Computed properties of Y4HfC4N (I4/m)

Y4HfC4N was modelled from Y4HfN5 (I4) by replacing 80% of the N by C in an ordered pattern.

How was it computed?
Structure relaxed by r2SCAN in the program VASP. Relaxed separately: PBEsol (VASP) and the machine-learned potential PET-OMat-S.

Computing times, on virtual CPUs of a shared Intel Xeon server
Method | k-points | One run
r2SCAN (VASP) | 8×8×8 | 2.4 min on 8 CPUs
PBEsol (VASP) | 8×8×8 | 4.4 min on 2 CPUs
PET-OMat-S | n/a | under 1 s on 1 CPU
One run is the wall time to compute the 10-atom cell from scratch, at fixed geometry with those k-points, plus any analysis of its bands, orbitals and charges, which differs between methods.

The formation energy's elemental references include diamond-cubic C. The density of states is a broadened average over interpolated bands, and can be 20% or more from the value at the Fermi level itself.

What does the calculation predict?
Property | Method and value
Formation energy (eV/atom) | r2SCAN gives −0.687, PBEsol gives −0.546, PET-OMat-S gives −0.535
Volume per atom (Å³) | r2SCAN gives 15.18, PBEsol gives 14.73, PET-OMat-S gives 15.23
Bulk modulus (GPa) | PET-OMat-S gives 140
Density of states within 0.4 eV of E_F (states/eV per atom) | r2SCAN gives 0.58, PBEsol gives 0.59

It has no band gap in r2SCAN, and the states at the Fermi level are mainly C p and Y d. GAM in the program VASP disagrees on the formation energy, giving 0.122 eV/atom.

What is known of its stability?
At 0 K, PET-OMat-S finds it unstable, with imaginary vibration at the zone centre (down to 143i cm⁻¹). Its r2SCAN energy of mixing from Y4HfN5 and Y4HfC5 in the I4/m structure is +8 meV/atom.

Where are the atoms?
The crystal is tetragonal (I4/m). Its primitive cell in fractional coordinates:
a, b, c = 6.057, 6.057, 6.057 Å; α, β, γ = 99.74°, 99.74°, 131.43°
N 0.9997 0.9997 0
C 0.5911 0.7794 0.3712
C 0.2199 0.5911 0.8117
C 0.4083 0.2199 0.6288
C 0.7794 0.4083 0.1883
Y 0.0943 0.2924 0.3873
Y 0.707 0.0943 0.8019
Y 0.9051 0.707 0.6127
Y 0.2924 0.9051 0.1981
Hf 0.4997 0.4997 0